Hexagonal Ca3ZnAl3Sn2 from first principles

The starting structure is a calculated one from the Alexandria database (agm002248517).

We optimised the atoms and lattice with plane-wave r2SCAN in our DFT code, keeping the symmetry. For comparison we relaxed it with PBEsol (our DFT code) and the machine-learned potential PET-OMat-S.

Computing times, on virtual CPUs of a shared AMD EPYC server
Method | k-points | One run
r2SCAN (our DFT code) | 5×5×8 | 59 s on 1 CPU
r2SCAN (VASP) | 5×5×8 | not given
PBEsol (our DFT code) | 5×5×8 | 40 s on 1 CPU
SCAN+rVV10 (VASP) | 5×5×8 | not given
r2SCAN+SOC (our DFT code) | 5×5×8 | 95 s on 2 CPUs
HSE06 (our DFT code) | 5×5×8 | 2 min on 6 CPUs
PET-OMat-S | n/a | under 1 s on 1 CPU
One run is the wall time to compute the 9-atom cell from scratch, at fixed geometry with those k-points, plus any analysis of its bands, orbitals and charges, which differs between methods.

The density of states is a broadened average over interpolated bands, and can be 20% or more from the value at the Fermi level itself.

Property | Method and value
Formation energy (eV/atom) | r2SCAN gives −0.455, PBEsol gives −0.440, PET-OMat-S gives −0.410
Volume per atom (Å³) | r2SCAN gives 23.22, PBEsol gives 22.65, PET-OMat-S gives 23.60
Bulk modulus (GPa) | PBEsol gives 55, PET-OMat-S gives 47
Density of states at E_F (states/eV per atom) | r2SCAN gives 0.35, PBEsol gives 0.39
Shear modulus (GPa) | PBEsol gives 37, PET-OMat-S gives 30
Debye temperature from elasticity (K) | PBEsol gives 349, PET-OMat-S gives 316
Highest phonon at Γ (cm⁻¹) | PBEsol gives 271, PET-OMat-S gives 239

It has no band gap in r2SCAN. It has none in HSE06 either.

At 0 K, PBEsol finds no imaginary vibration at the zone centre.

The crystal is hexagonal (P-62m). Its primitive cell in POSCAR format:
Ca3ZnAl3Sn2
1.0
7.3192 0 0
-3.6596 6.3386 0
0 0 4.5053
Al Ca Zn Sn
3 3 1 2
Direct
0.7725 0 0.5
0.2275 0.2275 0.5
0 0.7725 0.5
0.4084 0 0
0.5916 0.5916 0
0 0.4084 0
0 0 0
0.3333 0.6667 0.5
0.6667 0.3333 0.5